Relaxed structures: Sc2MnSe4

In Sc2MnSe4, one Mn atom in 4 was replaced by Cr, Zn or Sb. All runs used one cell of 28 atoms, in which the atoms and the lattice relaxed.

Sc2MnSe4 (I41/amd), spin-polarized, relaxed in PBE (VASP):
{"group": "I4_1/amd", "origin": 2, "cell": {"a": 7.886, "c": 11.133}, "sites": [["Mn", "4a", 0, 0.25, 0.875], ["Sc", "8d", 0, 0, 0.5], ["Se", "16h", 0, 0.012, 0.2557]]}

Sc2MnSe4 (I41/amd), spin-polarized, relaxed in r2SCAN (VASP):
{"group": "I4_1/amd", "origin": 2, "cell": {"a": 7.881, "c": 11.097}, "sites": [["Mn", "4a", 0, 0.25, 0.875], ["Sc", "8d", 0, 0, 0.5], ["Se", "16h", 0, 0.0134, 0.2558]]}

Cr substituting for Mn in Sc2MnSe4 (I41/amd), 1 in 4, spin-polarized, relaxed in PBE (VASP):
{"group": "P-4m2", "cell": {"a": 7.878, "c": 11.126}, "sites": [["Cr", "1a", 0, 0, 0], ["Mn", "1c", 0.5, 0.5, 0.5], ["Mn", "2g", 0, 0.5, 0.7503], ["Sc", "4j", 0, 0.2502, 0.3746], ["Sc", "4k", 0.2497, 0.5, 0.1251], ["Se", "4j", 0, 0.2384, 0.6194], ["Se", "4j", 0, 0.2619, 0.13], ["Se", "4k", 0.2385, 0.5, 0.3695], ["Se", "4k", 0.262, 0.5, 0.8804]]}

Zn substituting for Mn in Sc2MnSe4 (I41/amd), 1 in 4, spin-polarized, relaxed in PBE (VASP):
{"group": "P-4m2", "cell": {"a": 7.872, "c": 11.119}, "sites": [["Mn", "1c", 0.5, 0.5, 0.5], ["Mn", "2g", 0, 0.5, 0.7499], ["Sc", "4j", 0, 0.2493, 0.3741], ["Sc", "4k", 0.2496, 0.5, 0.1239], ["Se", "4j", 0, 0.2385, 0.619], ["Se", "4j", 0, 0.26, 0.1293], ["Se", "4k", 0.2379, 0.5, 0.3686], ["Se", "4k", 0.2621, 0.5, 0.8803], ["Zn", "1a", 0, 0, 0]]}

Sb substituting for Mn in Sc2MnSe4 (I41/amd), 1 in 4, spin-polarized, relaxed in PBE (VASP):
{"group": "P-4m2", "cell": {"a": 7.983, "c": 11.146}, "sites": [["Mn", "1c", 0.5, 0.5, 0.5], ["Mn", "2g", 0, 0.5, 0.748], ["Sb", "1a", 0, 0, 0], ["Sc", "4j", 0, 0.2535, 0.3818], ["Sc", "4k", 0.2612, 0.5, 0.1306], ["Se", "4j", 0, 0.2332, 0.6238], ["Se", "4j", 0, 0.283, 0.1386], ["Se", "4k", 0.2377, 0.5, 0.3742], ["Se", "4k", 0.2588, 0.5, 0.8821]]}

Sb substituting for Mn in Sc2MnSe4 (I41/amd), 1 in 4, spin-polarized, relaxed in r2SCAN (VASP):
{"group": "P-4m2", "cell": {"a": 7.965, "c": 11.135}, "sites": [["Mn", "1c", 0.5, 0.5, 0.5], ["Mn", "2g", 0, 0.5, 0.7471], ["Sb", "1a", 0, 0, 0], ["Sc", "4j", 0, 0.2533, 0.3806], ["Sc", "4k", 0.2595, 0.5, 0.1297], ["Se", "4j", 0, 0.2325, 0.6225], ["Se", "4j", 0, 0.2822, 0.1384], ["Se", "4k", 0.2369, 0.5, 0.3729], ["Se", "4k", 0.2601, 0.5, 0.8822]]}
